Relaxed structures: Hf3V2N5

Biaxial strain was applied to Hf3V2N5 in the (0001) plane. Positive strain is tensile. Indices refer to the conventional cell of the ordered crystal (R-3m). On the cubic axes of the simpler crystal in which V and Hf aren't told apart, (0001) is of the type {111}. The atoms and the rest of the lattice relaxed, so that the only stress is the imposed one.

Hf3V2N5 (R-3m), +1% biaxial strain in the (0001) plane, relaxed in PBEsol (VASP):
{"group": "R-3m", "cell": {"a": 3.13, "c": 36.56}, "sites": [["Hf", "3a", 0, 0, 0], ["Hf", "6c", 0, 0, 0.2035], ["N", "3b", 0, 0, 0.5], ["N", "6c", 0, 0, 0.0964], ["N", "6c", 0, 0, 0.2992], ["V", "6c", 0, 0, 0.3995]]}

Hf3V2N5 (R-3m), +2% biaxial strain in the (0001) plane, relaxed in PBEsol (VASP):
{"group": "R-3m", "cell": {"a": 3.161, "c": 36.247}, "sites": [["Hf", "3a", 0, 0, 0], ["Hf", "6c", 0, 0, 0.2038], ["N", "3b", 0, 0, 0.5], ["N", "6c", 0, 0, 0.0966], ["N", "6c", 0, 0, 0.2994], ["V", "6c", 0, 0, 0.3997]]}

Hf3V2N5 (R-3m), +3% biaxial strain in the (0001) plane, relaxed in PBEsol (VASP):
{"group": "R-3m", "cell": {"a": 3.192, "c": 35.943}, "sites": [["Hf", "3a", 0, 0, 0], ["Hf", "6c", 0, 0, 0.2041], ["N", "3b", 0, 0, 0.5], ["N", "6c", 0, 0, 0.0967], ["N", "6c", 0, 0, 0.2996], ["V", "6c", 0, 0, 0.3999]]}

Hf3V2N5 (R-3m), +3% biaxial strain in the (0001) plane, other dimensions held, relaxed in PBEsol (VASP):
{"group": "R-3m", "cell": {"a": 3.192, "c": 36.88}, "sites": [["Hf", "3a", 0, 0, 0], ["Hf", "6c", 0, 0, 0.2039], ["N", "3b", 0, 0, 0.5], ["N", "6c", 0, 0, 0.0969], ["N", "6c", 0, 0, 0.2997], ["V", "6c", 0, 0, 0.3999]]}
